Relaxed structures: Zn2Sn2P3Sb

In Zn2Sn2P3Sb, every Zn atom was replaced by Mg, Cu or Hg. Each began in the structure of Zn2Sn2P3Sb, and the atoms and the lattice relaxed within its symmetry.

Zn2Sn2P3Sb (C2), relaxed in PBEsol (VASP):
{"group": "C2", "cell": {"a": 12.948, "b": 5.779, "c": 5.792, "beta": 116.54}, "sites": [["P", "2b", 0, 0.7971, 0.5], ["P", "4c", 0.2499, 0.2712, 0.769], ["Sb", "2a", 0, 0.2308, 0], ["Sn", "4c", 0.1282, 0.5357, 0.3909], ["Zn", "4c", 0.1358, 0.0001, 0.8616]]}

Mg2Sn2P3Sb (C2), relaxed in PBEsol (VASP):
{"group": "C2", "cell": {"a": 13.163, "b": 5.99, "c": 6.104, "beta": 116.8}, "sites": [["Mg", "4c", 0.1388, 0.9978, 0.8632], ["P", "2b", 0, 0.7741, 0.5], ["P", "4c", 0.2494, 0.7754, 0.2605], ["Sb", "2a", 0, 0.2535, 0], ["Sn", "4c", 0.1275, 0.5339, 0.3892]]}

Cu2Sn2P3Sb (C2), relaxed in PBEsol (VASP):
{"group": "C2", "cell": {"a": 12.602, "b": 5.623, "c": 5.573, "beta": 114.36}, "sites": [["Cu", "4c", 0.1388, 0.99, 0.8541], ["P", "2b", 0, 0.8222, 0.5], ["P", "4c", 0.2479, 0.2788, 0.7904], ["Sb", "2a", 0, 0.2077, 0], ["Sn", "4c", 0.1314, 0.5372, 0.3928]]}

Hg2Sn2P3Sb (C2), relaxed in PBEsol (VASP):
{"group": "C2", "cell": {"a": 13.313, "b": 6.021, "c": 6.052, "beta": 116.47}, "sites": [["Hg", "4c", 0.1355, 0.0006, 0.8588], ["P", "2b", 0, 0.7689, 0.5], ["P", "4c", 0.249, 0.7751, 0.254], ["Sb", "2a", 0, 0.255, 0], ["Sn", "4c", 0.129, 0.5333, 0.3903]]}
